Relaxed structures: CdZnO2

In CdZnO2, one O atom in 16 (next to 3 Cd and 1 Zn) was replaced by N, Cl or Se. All runs used one cell of 32 atoms, in which the atoms and the lattice relaxed.

CdZnO2 (R3m), relaxed in SG4 (VASP):
{"group": "R3m", "cell": {"a": 3.368, "c": 34.108}, "sites": [["Cd", "3a", 0, 0, 0.0025], ["Cd", "3a", 0, 0, 0.2441], ["O", "3a", 0, 0, 0.1797], ["O", "3a", 0, 0, 0.4381], ["O", "3a", 0, 0, 0.6971], ["O", "3a", 0, 0, 0.9389], ["Zn", "3a", 0, 0, 0.4956], ["Zn", "3a", 0, 0, 0.754]]}

CdZnO2 (R3m), relaxed in CAM-B3LYP (our DFT code):
{"group": "R3m", "cell": {"a": 3.381, "c": 33.88}, "sites": [["Cd", "3a", 0, 0, 0.0028], ["Cd", "3a", 0, 0, 0.245], ["O", "3a", 0, 0, 0.1804], ["O", "3a", 0, 0, 0.4379], ["O", "3a", 0, 0, 0.6961], ["O", "3a", 0, 0, 0.9387], ["Zn", "3a", 0, 0, 0.4957], ["Zn", "3a", 0, 0, 0.7534]]}

CdZnO2 (R3m), relaxed in HSE06 (our DFT code):
{"group": "R3m", "cell": {"a": 3.382, "c": 33.944}, "sites": [["Cd", "3a", 0, 0, 0.0028], ["Cd", "3a", 0, 0, 0.2449], ["O", "3a", 0, 0, 0.1803], ["O", "3a", 0, 0, 0.4379], ["O", "3a", 0, 0, 0.6962], ["O", "3a", 0, 0, 0.9387], ["Zn", "3a", 0, 0, 0.4957], ["Zn", "3a", 0, 0, 0.7536]]}

N substituting for O (next to 3 Cd and 1 Zn) in CdZnO2 (R3m), 1 in 16, spin-polarized, relaxed in r2SCAN (our DFT code):
{"group": "R3m", "cell": {"a": 6.71, "c": 34.197}, "sites": [["Cd", "3a", 0, 0, 0.2567], ["Cd", "3a", 0, 0, 0.4971], ["Cd", "9b", 0.0006, 0.5003, 0.2558], ["Cd", "9b", 0.0035, 0.5017, 0.498], ["N", "3a", 0, 0, 0.8024], ["O", "3a", 0, 0, 0.0617], ["O", "3a", 0, 0, 0.3205], ["O", "3a", 0, 0, 0.5605], ["O", "9b", 0.0013, 0.5006, 0.0615], ["O", "9b", 0.0029, 0.5015, 0.803], ["O", "9b", 0.1667, 0.3333, 0.6533], ["O", "9b", 0.1678, 0.3355, 0.8947], ["Zn", "3a", 0, 0, 0.0045], ["Zn", "3a", 0, 0, 0.7462], ["Zn", "9b", 0.0001, 0.5, 0.7461], ["Zn", "9b", 0.1668, 0.3335, 0.3378]]}

N substituting for O (next to 3 Cd and 1 Zn) in CdZnO2 (R3m), 1 in 16, spin-polarized, relaxed in PBEsol (our DFT code):
{"group": "R3m", "cell": {"a": 6.695, "c": 34.073}, "sites": [["Cd", "3a", 0, 0, 0.0028], ["Cd", "3a", 0, 0, 0.2433], ["Cd", "9b", 0.1669, 0.3337, 0.5777], ["Cd", "9b", 0.1692, 0.3384, 0.3354], ["N", "3a", 0, 0, 0.6972], ["O", "3a", 0, 0, 0.1795], ["O", "3a", 0, 0, 0.4383], ["O", "3a", 0, 0, 0.9395], ["O", "9b", 0.0025, 0.5012, 0.9388], ["O", "9b", 0.1667, 0.3333, 0.5134], ["O", "9b", 0.1672, 0.3343, 0.7718], ["O", "9b", 0.1682, 0.3365, 0.0302], ["Zn", "3a", 0, 0, 0.4957], ["Zn", "3a", 0, 0, 0.7534], ["Zn", "9b", 0.0001, 0.5, 0.7539], ["Zn", "9b", 0.0004, 0.5002, 0.4957]]}

N substituting for O (next to 3 Cd and 1 Zn) in CdZnO2 (R3m), 1 in 16, spin-polarized, relaxed in r2SCAN+rVV10 (our DFT code):
{"group": "R3m", "cell": {"a": 6.676, "c": 34.149}, "sites": [["Cd", "3a", 0, 0, 0.7569], ["Cd", "3a", 0, 0, 0.9972], ["Cd", "9b", 0.0007, 0.5004, 0.7559], ["Cd", "9b", 0.0035, 0.5017, 0.9982], ["N", "3a", 0, 0, 0.3023], ["O", "3a", 0, 0, 0.0604], ["O", "3a", 0, 0, 0.5616], ["O", "3a", 0, 0, 0.8206], ["O", "9b", 0, 0.5, 0.82], ["O", "9b", 0.0012, 0.5006, 0.5614], ["O", "9b", 0.0032, 0.5016, 0.3029], ["O", "9b", 0.1679, 0.3357, 0.3946], ["Zn", "3a", 0, 0, 0.2462], ["Zn", "3a", 0, 0, 0.5045], ["Zn", "9b", 0.0001, 0.5, 0.2461], ["Zn", "9b", 0.1668, 0.3336, 0.8378]]}

N substituting for O (next to 3 Cd and 1 Zn) in CdZnO2 (R3m), 1 in 16, spin-polarized, relaxed in HSE06 (our DFT code) (doubtful: the run may have ended in a false, metastable or unconverged electronic or spin state):
{"group": "R3m", "cell": {"a": 6.749, "c": 34.13}, "sites": [["Cd", "3a", 0, 0, 0.2558], ["Cd", "3a", 0, 0, 0.4974], ["Cd", "9b", 0.0003, 0.5002, 0.2553], ["Cd", "9b", 0.0025, 0.5013, 0.498], ["N", "3a", 0, 0, 0.8028], ["O", "3a", 0, 0, 0.062], ["O", "3a", 0, 0, 0.3197], ["O", "3a", 0, 0, 0.561], ["O", "9b", 0.002, 0.501, 0.0616], ["O", "9b", 0.0022, 0.5011, 0.804], ["O", "9b", 0.1667, 0.3334, 0.6529], ["O", "9b", 0.1674, 0.3348, 0.8949], ["Zn", "3a", 0, 0, 0.0044], ["Zn", "3a", 0, 0, 0.7456], ["Zn", "9b", 0.0004, 0.5002, 0.0042], ["Zn", "9b", 0.1667, 0.3334, 0.0797]]}

Cl substituting for O (next to 3 Cd and 1 Zn) in CdZnO2 (R3m), 1 in 16, relaxed in r2SCAN (our DFT code):
{"group": "R3m", "cell": {"a": 6.755, "c": 34.695}, "sites": [["Cd", "3a", 0, 0, 0.7579], ["Cd", "3a", 0, 0, 0.9968], ["Cd", "9b", 0.0065, 0.5032, 0.7569], ["Cd", "9b", 0.1861, 0.3722, 0.336], ["Cl", "3a", 0, 0, 0.3], ["O", "3a", 0, 0, 0.0596], ["O", "3a", 0, 0, 0.5617], ["O", "3a", 0, 0, 0.8207], ["O", "9b", 0.0004, 0.5002, 0.8208], ["O", "9b", 0.0005, 0.5002, 0.0633], ["O", "9b", 0.0019, 0.501, 0.3025], ["O", "9b", 0.0037, 0.5019, 0.5604], ["Zn", "3a", 0, 0, 0.232], ["Zn", "3a", 0, 0, 0.5045], ["Zn", "9b", 0.0026, 0.5013, 0.246], ["Zn", "9b", 0.004, 0.502, 0.5031]]}

Cl substituting for O (next to 3 Cd and 1 Zn) in CdZnO2 (R3m), 1 in 16, relaxed in PBEsol (our DFT code):
{"group": "R3m", "cell": {"a": 6.74, "c": 34.563}, "sites": [["Cd", "3a", 0, 0, 0.2579], ["Cd", "3a", 0, 0, 0.497], ["Cd", "9b", 0.0067, 0.5033, 0.2568], ["Cd", "9b", 0.1861, 0.3723, 0.8361], ["Cl", "3a", 0, 0, 0.8004], ["O", "3a", 0, 0, 0.0617], ["O", "3a", 0, 0, 0.3206], ["O", "3a", 0, 0, 0.5597], ["O", "9b", 0.0002, 0.5001, 0.3207], ["O", "9b", 0.0007, 0.5003, 0.5633], ["O", "9b", 0.0014, 0.5007, 0.8026], ["O", "9b", 0.004, 0.502, 0.0605], ["Zn", "3a", 0, 0, 0.0043], ["Zn", "3a", 0, 0, 0.7322], ["Zn", "9b", 0.0027, 0.5014, 0.7459], ["Zn", "9b", 0.0035, 0.5018, 0.003]]}

Cl substituting for O (next to 3 Cd and 1 Zn) in CdZnO2 (R3m), 1 in 16, relaxed in r2SCAN+rVV10 (our DFT code):
{"group": "R3m", "cell": {"a": 6.72, "c": 34.636}, "sites": [["Cd", "3a", 0, 0, 0.0031], ["Cd", "3a", 0, 0, 0.242], ["Cd", "9b", 0.038, 0.519, 0.9972], ["Cd", "9b", 0.1701, 0.3402, 0.5762], ["Cl", "3a", 0, 0, 0.7004], ["O", "3a", 0, 0, 0.1793], ["O", "3a", 0, 0, 0.4384], ["O", "3a", 0, 0, 0.9405], ["O", "9b", 0.1668, 0.3337, 0.5124], ["O", "9b", 0.1672, 0.3344, 0.2701], ["O", "9b", 0.1678, 0.3356, 0.031], ["O", "9b", 0.1688, 0.3377, 0.773], ["Zn", "3a", 0, 0, 0.4954], ["Zn", "3a", 0, 0, 0.7683], ["Zn", "9b", 0.1679, 0.3359, 0.0874], ["Zn", "9b", 0.1688, 0.3375, 0.8302]]}

Se substituting for O (next to 3 Cd and 1 Zn) in CdZnO2 (R3m), 1 in 16, relaxed in r2SCAN (our DFT code):
{"group": "R3m", "cell": {"a": 6.794, "c": 34.648}, "sites": [["Cd", "3a", 0, 0, 0.0063], ["Cd", "3a", 0, 0, 0.2399], ["Cd", "9b", 0.0386, 0.5193, 0.9969], ["Cd", "9b", 0.1706, 0.3412, 0.578], ["O", "3a", 0, 0, 0.1781], ["O", "3a", 0, 0, 0.4394], ["O", "3a", 0, 0, 0.9417], ["O", "9b", 0.0071, 0.5035, 0.935], ["O", "9b", 0.167, 0.3341, 0.514], ["O", "9b", 0.169, 0.3379, 0.031], ["O", "9b", 0.1694, 0.3388, 0.7737], ["Se", "3a", 0, 0, 0.697], ["Zn", "3a", 0, 0, 0.4961], ["Zn", "3a", 0, 0, 0.7645], ["Zn", "9b", 0.1673, 0.3347, 0.83], ["Zn", "9b", 0.1682, 0.3363, 0.0871]]}

Se substituting for O (next to 3 Cd and 1 Zn) in CdZnO2 (R3m), 1 in 16, relaxed in PBEsol (our DFT code):
{"group": "R3m", "cell": {"a": 6.77, "c": 34.576}, "sites": [["Cd", "3a", 0, 0, 0.2601], ["Cd", "3a", 0, 0, 0.4942], ["Cd", "9b", 0.0081, 0.504, 0.2555], ["Cd", "9b", 0.1859, 0.3717, 0.8366], ["O", "3a", 0, 0, 0.0607], ["O", "3a", 0, 0, 0.3218], ["O", "3a", 0, 0, 0.5583], ["O", "9b", 0.0005, 0.5002, 0.3193], ["O", "9b", 0.0038, 0.5019, 0.8024], ["O", "9b", 0.0058, 0.5029, 0.0597], ["O", "9b", 0.17, 0.3399, 0.8982], ["Se", "3a", 0, 0, 0.8028], ["Zn", "3a", 0, 0, 0.0038], ["Zn", "3a", 0, 0, 0.7352], ["Zn", "9b", 0.0011, 0.5005, 0.0032], ["Zn", "9b", 0.0029, 0.5015, 0.7462]]}

Se substituting for O (next to 3 Cd and 1 Zn) in CdZnO2 (R3m), 1 in 16, relaxed in SG4 (VASP):
{"group": "R3m", "cell": {"a": 6.794, "c": 34.75}, "sites": [["Cd", "3a", 0, 0, 0.2601], ["Cd", "3a", 0, 0, 0.4941], ["Cd", "9b", 0.0087, 0.5043, 0.2557], ["Cd", "9b", 0.185, 0.37, 0.8366], ["O", "3a", 0, 0, 0.0607], ["O", "3a", 0, 0, 0.3219], ["O", "3a", 0, 0, 0.5582], ["O", "9b", 0.0006, 0.5003, 0.3195], ["O", "9b", 0.0045, 0.5023, 0.8023], ["O", "9b", 0.0062, 0.5031, 0.0597], ["O", "9b", 0.1697, 0.3395, 0.8982], ["Se", "3a", 0, 0, 0.8022], ["Zn", "3a", 0, 0, 0.0039], ["Zn", "3a", 0, 0, 0.7348], ["Zn", "9b", 0.0012, 0.5006, 0.0033], ["Zn", "9b", 0.0032, 0.5016, 0.7462]]}

Se substituting for O (next to 3 Cd and 1 Zn) in CdZnO2 (R3m), 1 in 16, relaxed in r2SCAN+rVV10 (our DFT code):
{"group": "R3m", "cell": {"a": 6.757, "c": 34.601}, "sites": [["Cd", "3a", 0, 0, 0.7604], ["Cd", "3a", 0, 0, 0.9936], ["Cd", "9b", 0.0088, 0.5044, 0.7555], ["Cd", "9b", 0.186, 0.3719, 0.3367], ["O", "3a", 0, 0, 0.0579], ["O", "3a", 0, 0, 0.5605], ["O", "3a", 0, 0, 0.8221], ["O", "9b", 0.0008, 0.5004, 0.8194], ["O", "9b", 0.0054, 0.5027, 0.3022], ["O", "9b", 0.0058, 0.5029, 0.5596], ["O", "9b", 0.1702, 0.3404, 0.3983], ["Se", "3a", 0, 0, 0.3027], ["Zn", "3a", 0, 0, 0.2353], ["Zn", "3a", 0, 0, 0.5039], ["Zn", "9b", 0.0012, 0.5006, 0.5034], ["Zn", "9b", 0.0031, 0.5016, 0.2462]]}

Se substituting for O (next to 3 Cd and 1 Zn) in CdZnO2 (R3m), 1 in 16, relaxed in CAM-B3LYP (our DFT code):
{"group": "R3m", "cell": {"a": 6.845, "c": 34.462}, "sites": [["Cd", "3a", 0, 0, 0.0059], ["Cd", "3a", 0, 0, 0.241], ["Cd", "9b", 0.0363, 0.5181, 0.9976], ["Cd", "9b", 0.1693, 0.3386, 0.5788], ["O", "3a", 0, 0, 0.179], ["O", "3a", 0, 0, 0.439], ["O", "3a", 0, 0, 0.9406], ["O", "9b", 0.0075, 0.5038, 0.935], ["O", "9b", 0.167, 0.334, 0.5146], ["O", "9b", 0.1681, 0.3362, 0.0299], ["O", "9b", 0.1691, 0.3381, 0.7737], ["Se", "3a", 0, 0, 0.6961], ["Zn", "3a", 0, 0, 0.4961], ["Zn", "3a", 0, 0, 0.7635], ["Zn", "9b", 0.1678, 0.3356, 0.8301], ["Zn", "9b", 0.1679, 0.3358, 0.0866]]}

Se substituting for O (next to 3 Cd and 1 Zn) in CdZnO2 (R3m), 1 in 16, relaxed in HSE06 (our DFT code):
{"group": "R3m", "cell": {"a": 6.845, "c": 34.518}, "sites": [["Cd", "3a", 0, 0, 0.5061], ["Cd", "3a", 0, 0, 0.7408], ["Cd", "9b", 0.0364, 0.5182, 0.4974], ["Cd", "9b", 0.1696, 0.3393, 0.0787], ["O", "3a", 0, 0, 0.4408], ["O", "3a", 0, 0, 0.6789], ["O", "3a", 0, 0, 0.9391], ["O", "9b", 0.0073, 0.5036, 0.4349], ["O", "9b", 0.167, 0.334, 0.0145], ["O", "9b", 0.1683, 0.3366, 0.53], ["O", "9b", 0.1692, 0.3384, 0.2737], ["Se", "3a", 0, 0, 0.1963], ["Zn", "3a", 0, 0, 0.2639], ["Zn", "3a", 0, 0, 0.9961], ["Zn", "9b", 0.1677, 0.3354, 0.3301], ["Zn", "9b", 0.1681, 0.3362, 0.5866]]}
